Relaxed structures: Hf4ZrSe10

Biaxial strain was applied to a sheet of Hf4ZrSe10 in its plane. Positive strain is tensile. Only the atoms relaxed in the strained cells.

A sheet of Hf4ZrSe10, relaxed in r2SCAN:
15
Lattice="10.0058 -0.0003 0 -2.1432 6.1886 0 0 0 16.1837" pbc="T T F"
Se -0.351 1.013 6.536
Se 3.215 2.271 6.541
Se 6.771 3.508 6.536
Se 0.372 4.757 6.536
Se 3.932 5.984 6.541
Hf 1.79 0.62 8.092
Hf 5.358 1.855 8.092
Zr -1.072 3.094 8.092
Hf 2.505 4.333 8.092
Hf 6.073 5.569 8.092
Se 3.931 0.204 9.642
Se 7.49 1.431 9.648
Se 1.092 2.681 9.648
Se 4.647 3.918 9.642
Se -1.792 5.175 9.647

A sheet of Hf4ZrSe10, relaxed in PBEsol:
15
Lattice="9.8334 0.0004 0 -2.1058 6.0806 0 0 0 16.1837" pbc="T T F"
Se -0.345 0.997 6.517
Se 3.16 2.231 6.521
Se 6.657 3.447 6.517
Se 0.365 4.673 6.517
Se 3.864 5.88 6.521
Hf 1.758 0.609 8.092
Hf 5.267 1.824 8.092
Zr -1.053 3.04 8.092
Hf 2.461 4.257 8.092
Hf 5.969 5.472 8.092
Se 3.863 0.201 9.662
Se 7.363 1.408 9.667
Se 1.07 2.634 9.667
Se 4.567 3.85 9.662
Se -1.76 5.083 9.666

A sheet of Hf4ZrSe10, +0.75% biaxial strain in its plane, relaxed in r2SCAN:
15
Lattice="10.0809 -0.0003 0 -2.1593 6.2351 0 0 0 16.1837" pbc="T T F"
Se -0.353 1.021 6.549
Se 6.821 3.534 6.549
Se 0.376 4.793 6.549
Se 3.239 2.288 6.554
Se 3.961 6.029 6.554
Hf 1.803 0.624 8.092
Hf 5.398 1.869 8.092
Zr -1.08 3.118 8.092
Hf 2.524 4.365 8.092
Hf 6.118 5.61 8.092
Se 3.96 0.206 9.63
Se 7.546 1.442 9.635
Se 1.1 2.701 9.635
Se 4.682 3.947 9.63
Se -1.806 5.214 9.635

A sheet of Hf4ZrSe10, +0.75% biaxial strain in its plane, relaxed in PBEsol:
15
Lattice="9.9062 0.0004 0 -2.1214 6.1257 0 0 0 16.1837" pbc="T T F"
Se -0.348 1.005 6.53
Se 3.184 2.247 6.534
Se 6.706 3.472 6.529
Se 0.367 4.707 6.529
Se 3.893 5.923 6.534
Hf 1.771 0.613 8.092
Hf 5.306 1.837 8.092
Zr -1.061 3.063 8.092
Hf 2.479 4.289 8.092
Hf 6.014 5.513 8.092
Se 3.892 0.203 9.65
Se 7.417 1.419 9.654
Se 1.079 2.654 9.654
Se 4.601 3.879 9.65
Se -1.773 5.121 9.654

A sheet of Hf4ZrSe10, +1.5% biaxial strain in its plane, relaxed in r2SCAN:
15
Lattice="10.1559 -0.0003 0 -2.1753 6.2815 0 0 0 16.1837" pbc="T T F"
Se -0.356 1.028 6.561
Se 3.263 2.305 6.566
Se 6.872 3.56 6.561
Se 0.379 4.829 6.561
Se 3.991 6.074 6.566
Hf 1.817 0.629 8.092
Hf 5.438 1.883 8.092
Zr -1.088 3.141 8.092
Hf 2.543 4.398 8.092
Hf 6.164 5.652 8.092
Se 3.99 0.207 9.618
Se 7.602 1.452 9.623
Se 1.109 2.721 9.623
Se 4.717 3.976 9.618
Se -1.819 5.253 9.622

A sheet of Hf4ZrSe10, +1.5% biaxial strain in its plane, relaxed in PBEsol:
15
Lattice="9.98 0.0004 0 -2.1372 6.1713 0 0 0 16.1837" pbc="T T F"
Se -0.35 1.012 6.542
Se 3.207 2.264 6.546
Se 6.756 3.498 6.542
Se 0.37 4.743 6.542
Se 3.922 5.967 6.546
Hf 1.785 0.618 8.092
Hf 5.345 1.851 8.092
Zr -1.069 3.086 8.092
Hf 2.498 4.321 8.092
Hf 6.058 5.554 8.092
Se 3.921 0.204 9.638
Se 7.472 1.429 9.642
Se 1.087 2.673 9.642
Se 4.635 3.908 9.638
Se -1.787 5.159 9.641

A sheet of Hf4ZrSe10, +3% biaxial strain in its plane, relaxed in r2SCAN:
15
Lattice="10.306 -0.0003 0 -2.2075 6.3743 0 0 0 16.1837" pbc="T T F"
Se -0.361 1.043 6.587
Se 3.312 2.339 6.591
Se 6.973 3.613 6.587
Se 0.385 4.901 6.587
Se 4.05 6.164 6.591
Hf 1.844 0.639 8.092
Hf 5.518 1.911 8.092
Zr -1.104 3.187 8.092
Hf 2.58 4.463 8.092
Hf 6.254 5.735 8.092
Se 4.049 0.21 9.593
Se 7.714 1.473 9.597
Se 1.126 2.761 9.597
Se 4.787 4.035 9.593
Se -1.846 5.331 9.597

A sheet of Hf4ZrSe10, +3% biaxial strain in its plane, relaxed in PBEsol:
15
Lattice="10.1275 0.0004 0 -2.1688 6.2625 0 0 0 16.1837" pbc="T T F"
Se -0.356 1.027 6.568
Se 3.255 2.298 6.571
Se 6.855 3.55 6.568
Se 0.376 4.813 6.568
Se 3.98 6.056 6.571
Hf 1.811 0.627 8.092
Hf 5.424 1.878 8.092
Zr -1.084 3.131 8.092
Hf 2.535 4.385 8.092
Hf 6.147 5.636 8.092
Se 3.979 0.207 9.612
Se 7.583 1.45 9.616
Se 1.103 2.713 9.616
Se 4.704 3.965 9.612
Se -1.813 5.236 9.615
